Crystal record: ZrNb2Si2C5 (R3m)

ZrNb2Si2C5 was built from HfNb2Si2C5 (R3m; itself made from SiC by substitution) by replacing Hf by Zr.

How was it computed?
r2SCAN: meta-GGA DFT (our DFT code), gave the structure
HSE06: hybrid DFT (our DFT code), relaxed for itself
PBEsol: plane-wave DFT (our DFT code), relaxed for itself

Computing times, on virtual CPUs of a shared AMD EPYC server
Method | k-points | One run
r2SCAN (our DFT code) | 10×10×10 | 2.2 min on 1 CPU
PBEsol (our DFT code) | 10×10×10 | 67 s on 1 CPU
r2SCAN-L (VASP) | 10×10×10 | not given
r2SCAN+SOC (our DFT code) | 10×10×10 | 2.4 min on 2 CPUs
HSE06 (our DFT code) | 10×10×10 | 57 s on 16 CPUs
HISS (our DFT code) | 10×10×10 | 54 s on 16 CPUs
One run is the wall time to compute the 10-atom cell from scratch, at fixed geometry with those k-points, plus any analysis of its bands, orbitals and charges, which differs between methods.

The formation energy's elemental references include diamond-cubic C. HSE06 tends to make a metal's bands too wide and its moments too large, so a GGA is often nearer to measurement. The density of states is a broadened average over interpolated bands, and can be 20% or more from the value at the Fermi level itself.

Where are the atoms?
data_ZrNb2Si2C5
_symmetry_space_group_name_H-M 'R3m'
_symmetry_Int_Tables_number 160
_cell_length_a 3.296
_cell_length_b 3.296
_cell_length_c 41.846
_cell_angle_alpha 90
_cell_angle_beta 90
_cell_angle_gamma 120
loop_
_atom_site_label
_atom_site_fract_x
_atom_site_fract_y
_atom_site_fract_z
C1 0 0 0.1311
C2 0 0 0.4054
C3 0 0 0.5925
C4 0 0 0.8683
C5 0 0 0.0019
Si1 0 0 0.0848
Si2 0 0 0.5484
Nb1 0 0 0.3529
Nb2 0 0 0.817
Zr1 0 0 0.9476

What is known of its stability?
At 0 K, r2SCAN finds no imaginary vibration at the zone centre, though PBEsol finds it unstable against strain.

What does the calculation predict?
Formation energy (eV/atom): r2SCAN gives −0.035, HSE06 gives 0.044, PBEsol gives 0.090
Volume per atom (Å³): r2SCAN gives 13.12, HSE06 gives 12.99, PBEsol gives 12.91
Density of states at E_F (states/eV per atom): r2SCAN gives 0.36, HSE06 gives 0.29, PBEsol gives 0.38
Highest phonon at Γ (cm⁻¹): r2SCAN gives 816, PBEsol gives 802

It has no band gap in r2SCAN, and the states at the Fermi level are mainly Nb d and C p. It has none in HSE06 or HISS either.